Crystal record: GaAlP2N4 (Pmm2)

GaAlP2N4 was modelled from GaAlB2N4 (Pmm2; itself made from BN by substitution) by replacing B by P.

Method
The geometry is from PBE+D3(BJ) (Quantum ESPRESSO, 50 Ry cutoff) under symmetry constraints.

Computing times, on virtual CPUs of a shared server
Method | k-points | One run
PBE+D3(BJ) (Quantum ESPRESSO) | 12×7×7 | 3.3 min on 4 CPUs
r2SCAN+D3(BJ) (VASP) | 12×7×7 | not given
One run is the wall time to compute the 8-atom cell from scratch, at fixed geometry with those k-points, plus any analysis of its bands, orbitals and charges, which differs between methods.

The cell's proportions changed by 68% as it relaxed. A machine-learned potential finds that this structure, once disturbed, distorts and gains at least 422 meV per atom. The density of states is a broadened average over interpolated bands, and can be 20% or more from the value at the Fermi level itself. The formation energy's elemental references include orthorhombic P.

Structure
data_GaAlP2N4
_symmetry_space_group_name_H-M 'Pmm2'
_symmetry_Int_Tables_number 25
_cell_length_a 3.347
_cell_length_b 4.04
_cell_length_c 6.527
_cell_angle_alpha 90
_cell_angle_beta 90
_cell_angle_gamma 90
loop_
_atom_site_label
_atom_site_fract_x
_atom_site_fract_y
_atom_site_fract_z
P1 0 0 0.8999
P2 0.5 0 0.3327
N1 0.5 0 0.5792
N2 0 0.5 0.8665
N3 0 0 0.1816
N4 0.5 0.5 0.2933
Al1 0 0.5 0.1627
Ga1 0.5 0.5 0.6842

Properties
Property | PBE+D3(BJ)
Formation energy (eV/atom) | 0.025
Volume per atom (Å³) | 11.03
Density of states at E_F (states/eV per atom) | 0.13

It has no band gap in PBE+D3(BJ), and the states at the Fermi level are mainly P p and N p.

Stability
In PBE+D3(BJ) it is unstable against its elements.